Relaxed structures: AlN

In AlN, one Al atom in 16 was replaced by Ga, Ge or Er. All runs used one cell of 32 atoms, in which the atoms and the lattice relaxed.

Ga substituting for Al in AlN (P63/mmc), 1 in 16, relaxed in PBE (VASP):
{"group": "P-6m2", "cell": {"a": 6.627, "c": 8.452}, "sites": [["Al", "1b", 0, 0, 0.5], ["Al", "2i", "2/3", "1/3", 0.2509], ["Al", "3j", 0.5006, 0.0012, 0], ["Al", "3k", 0.5001, 0.0002, 0.5], ["Al", "6n", 0.1671, 0.3341, 0.2522], ["Ga", "1a", 0, 0, 0], ["N", "1e", "2/3", "1/3", 0], ["N", "1f", "2/3", "1/3", 0.5], ["N", "2g", 0, 0, 0.2574], ["N", "3j", 0.1697, 0.3393, 0], ["N", "3k", 0.1676, 0.3352, 0.5], ["N", "6n", 0.5003, 0.0006, 0.2504]]}

Ge substituting for Al in AlN (P63/mmc), 1 in 16, relaxed in PBE (VASP):
{"group": "P-6m2", "cell": {"a": 6.661, "c": 8.458}, "sites": [["Al", "1b", 0, 0, 0.5], ["Al", "2i", "2/3", "1/3", 0.2505], ["Al", "3j", 0.0009, 0.5004, 0], ["Al", "3k", 0.5005, 0.0011, 0.5], ["Al", "6n", 0.1681, 0.3362, 0.2539], ["Ge", "1a", 0, 0, 0], ["N", "1e", "2/3", "1/3", 0], ["N", "1f", "2/3", "1/3", 0.5], ["N", "2g", 0, 0, 0.2598], ["N", "3j", 0.1723, 0.3445, 0], ["N", "3k", 0.168, 0.336, 0.5], ["N", "6n", 0.5006, 0.0012, 0.251]]}

Er substituting for Al in AlN (P63/mmc), 1 in 16, spin-polarized, relaxed in PBE (VASP):
{"group": "P-6m2", "cell": {"a": 6.727, "c": 8.48}, "sites": [["Al", "1b", 0, 0, 0.5], ["Al", "2i", "2/3", "1/3", 0.2513], ["Al", "3j", 0.0023, 0.5011, 0], ["Al", "3k", 0.5012, 0.0025, 0.5], ["Al", "6n", 0.17, 0.34, 0.2575], ["Er", "1a", 0, 0, 0], ["N", "1e", "2/3", "1/3", 0], ["N", "1f", "2/3", "1/3", 0.5], ["N", "2g", 0, 0, 0.2665], ["N", "3j", 0.1819, 0.3639, 0], ["N", "3k", 0.1691, 0.3381, 0.5], ["N", "6n", 0.5011, 0.0021, 0.2534]]}
